Relaxed structures: Ga6N5As

One point defect at a time was put into Ga6N5As: N vacancy (site 4 of 5); O interstitial. The perfect cell has 24 atoms. Its lattice was held, and the atoms relaxed.

Ga6N5As (Cm), relaxed in r2SCAN:
{"group": "Cm", "cell": {"a": 17.361, "b": 3.301, "c": 5.41, "beta": 90.37}, "sites": [["As", "2a", 0.1149, 0, 0.1358], ["Ga", "2a", 0.0366, 0.5, 0.9836], ["Ga", "2a", 0.1107, 0, 0.5655], ["Ga", "2a", 0.2401, 0, 0.9824], ["Ga", "2a", 0.2801, 0.5, 0.4892], ["Ga", "2a", 0.3887, 0.5, 0.9907], ["Ga", "2a", 0.4419, 0, 0.4917], ["N", "2a", 0.0486, 0.5, 0.6301], ["N", "2a", 0.2285, 0, 0.6211], ["N", "2a", 0.2855, 0.5, 0.1194], ["N", "2a", 0.3892, 0.5, 0.6183], ["N", "2a", 0.4355, 0, 0.1221]]}

Ga6N5As (Cm), relaxed in PBEsol:
{"group": "Cm", "cell": {"a": 17.404, "b": 3.286, "c": 5.415, "beta": 90.42}, "sites": [["As", "2a", 0.1157, 0, 0.1375], ["Ga", "2a", 0.0357, 0.5, 0.9827], ["Ga", "2a", 0.111, 0, 0.5691], ["Ga", "2a", 0.2407, 0, 0.9805], ["Ga", "2a", 0.2801, 0.5, 0.4885], ["Ga", "2a", 0.3885, 0.5, 0.9896], ["Ga", "2a", 0.4417, 0, 0.4917], ["N", "2a", 0.0484, 0.5, 0.6299], ["N", "2a", 0.2284, 0, 0.6203], ["N", "2a", 0.2856, 0.5, 0.1192], ["N", "2a", 0.3889, 0.5, 0.6183], ["N", "2a", 0.4354, 0, 0.1228]]}

A neutral N vacancy (site 4 of 5) in Ga6N5As (Cm), 24-atom cell, relaxed in r2SCAN:
23
Lattice="-0.0175 3.3015 5.4104 0.0175 3.3015 -5.4104 -8.6804 -1.6507 0.0282" pbc="T T T"
As -6.611 1.651 -4.522
Ga -3.783 3.336 -2.774
Ga -1.024 1.64 -2.737
Ga -6.819 1.636 -2.168
N -1.873 3.32 -2.064
N -7.868 -0.05 -1.934
N -7.84 3.336 -1.926
Ga -4.527 1.657 -0.394
Ga -1.95 0.01 -0.054
Ga -1.933 3.297 -0.057
Ga -4.489 4.955 -0.082
Ga -8.045 -0.031 -0.02
Ga -8.057 3.336 -0.013
N -3.756 0.042 0.6
N -3.745 3.27 0.598
N -1.119 1.649 0.676
As -6.645 1.658 0.746
N -1.138 4.959 0.679
Ga -3.812 3.259 2.626
Ga -1.001 1.662 2.669
Ga -6.755 1.646 3.093
N -1.925 3.284 3.346
N -4.734 1.651 3.382

A neutral N vacancy (site 4 of 5) in Ga6N5As (Cm), 24-atom cell, relaxed in PBEsol:
23
Lattice="-0.0198 3.286 5.4151 0.0198 3.286 -5.4151 -8.7021 -1.643 0.0319" pbc="T T T"
As -6.609 1.641 -4.514
Ga -3.797 3.307 -2.783
Ga -1.027 1.632 -2.739
Ga -6.822 1.632 -2.148
N -1.884 3.302 -2.065
N -7.889 -0.046 -1.931
N -7.863 3.321 -1.924
Ga -4.526 1.649 -0.4
Ga -1.958 0.01 -0.058
Ga -1.941 3.28 -0.061
Ga -4.495 4.931 -0.094
Ga -8.07 -0.031 -0.014
Ga -8.085 3.319 -0.008
N -3.767 0.042 0.599
N -3.755 3.252 0.595
N -1.123 1.64 0.681
N -1.143 4.935 0.683
As -6.643 1.649 0.76
Ga -3.828 3.26 2.623
Ga -1.009 1.653 2.672
Ga -6.772 1.64 3.116
N -1.937 3.27 3.349
N -4.752 1.643 3.377

A neutral O interstitial in Ga6N5As (Cm), 24-atom cell, relaxed in r2SCAN:
25
Lattice="-0.0175 3.3015 5.4104 0.0175 3.3015 -5.4104 -8.6804 -1.6507 0.0282" pbc="T T T"
As -7.233 1.602 -4.378
Ga -3.759 3.294 -2.799
Ga -0.992 1.648 -2.704
Ga -6.686 1.666 -2.143
N -4.679 1.659 -2.027
N -1.904 3.285 -2.041
N -7.85 0.031 -1.879
N -7.849 3.292 -1.868
O -6.101 5.043 -0.309
Ga -4.3 4.97 -0.231
Ga -4.522 1.645 -0.069
Ga -1.917 0.013 -0.016
Ga -8.197 0.097 0.006
Ga -8.163 3.113 0.009
Ga -2.023 3.29 -0.038
N -3.725 -0.008 0.635
N -3.809 3.325 0.645
N -1.261 1.703 0.736
N -1.244 4.905 0.711
As -6.654 1.573 0.893
Ga -3.78 3.323 2.624
Ga -1.027 1.663 2.727
N -4.519 1.655 3.246
Ga -6.733 1.664 3.275
N -1.906 3.326 3.393

A neutral O interstitial in Ga6N5As (Cm), 24-atom cell, relaxed in PBEsol:
25
Lattice="-0.0198 3.286 5.4151 0.0198 3.286 -5.4151 -8.7021 -1.643 0.0319" pbc="T T T"
As -7.251 1.565 -4.358
Ga -3.768 3.283 -2.802
Ga -0.996 1.646 -2.713
Ga -6.692 1.669 -2.119
N -4.685 1.657 -2.028
N -1.912 3.277 -2.043
N -7.873 0.036 -1.889
N -7.866 3.286 -1.868
O -6.123 5.061 -0.296
Ga -4.317 4.952 -0.229
Ga -4.523 1.64 -0.073
Ga -1.917 0.012 -0.022
Ga -8.234 0.074 -0.004
Ga -8.178 3.062 0.008
Ga -2.033 3.281 -0.043
N -3.724 -0.004 0.638
N -1.269 1.699 0.737
N -3.822 3.315 0.65
N -1.237 4.884 0.712
As -6.657 1.514 0.901
Ga -3.79 3.312 2.628
Ga -1.025 1.657 2.725
Ga -6.75 1.665 3.287
N -4.551 1.652 3.252
N -1.914 3.312 3.393
